Relaxed structures: CdSbI

Sheets with different numbers of (001) layers were taken from layered CdSbI, stacked as in the bulk. Indices refer to the conventional cell of the ordered crystal (P21/m). Each sheet stands free in vacuum, and its atoms and in-plane lattice relaxed.

CdSbI (P21/m), relaxed in r2SCAN+D3(BJ):
{"group": "P2_1/m", "cell": {"a": 4.938, "b": 4.295, "c": 11.18, "beta": 102.38}, "sites": [["Cd", "2e", 0.095, 0.75, 0.2078], ["I", "2e", 0.1914, 0.25, 0.3761], ["Sb", "2e", 0.4633, 0.25, 0.9148]]}

A sheet of CdSbI (P21/m), 1 layer, relaxed in rVV10:
6
Lattice="4.3419 0 0 0 4.9945 0 0 0 21.2963" pbc="T T F"
I 1.085 0.008 6.435
Cd 3.256 4.988 8.319
Sb 3.256 2.492 9.695
Sb 1.085 2.502 11.602
Cd 1.085 0.006 12.978
I 3.256 4.987 14.861

A sheet of CdSbI (P21/m), 1 layer, relaxed in r2SCAN+D3(BJ):
6
Lattice="4.2712 0 0 0 4.9295 0 0 0 21.2963" pbc="T T F"
I 1.068 0.009 6.504
Cd 3.203 4.923 8.362
Sb 3.203 2.46 9.714
Sb 1.068 2.47 11.582
Cd 1.068 0.007 12.934
I 3.203 4.92 14.792

A sheet of CdSbI (P21/m), 2 layers, relaxed in rVV10:
12
Lattice="4.3726 0 0 0 5.0177 0 0 0 31.9764" pbc="T T F"
I 1.093 0.01 6.465
Cd 3.279 5.008 8.335
Sb 3.279 2.501 9.69
Sb 1.093 2.517 11.589
Cd 1.093 0.011 12.935
I 3.279 5.005 14.795
I 1.093 2.508 17.181
Cd 3.279 2.484 19.042
Sb 3.279 4.995 20.387
Sb 1.093 5.012 22.286
Cd 1.093 2.505 23.641
I 3.279 2.485 25.512

A sheet of CdSbI (P21/m), 2 layers, relaxed in r2SCAN+D3(BJ):
12
Lattice="4.2878 0 0 0 4.9396 0 0 0 31.9764" pbc="T T F"
I 1.072 0.02 6.435
Cd 3.216 4.931 8.285
Sb 3.216 2.464 9.626
Sb 1.072 2.483 11.488
Cd 1.072 0.016 12.822
I 3.216 4.927 14.661
I 1.072 2.468 17.315
Cd 3.216 2.44 19.154
Sb 3.216 4.913 20.488
Sb 1.072 4.932 22.35
Cd 1.072 2.465 23.691
I 3.216 2.437 25.541
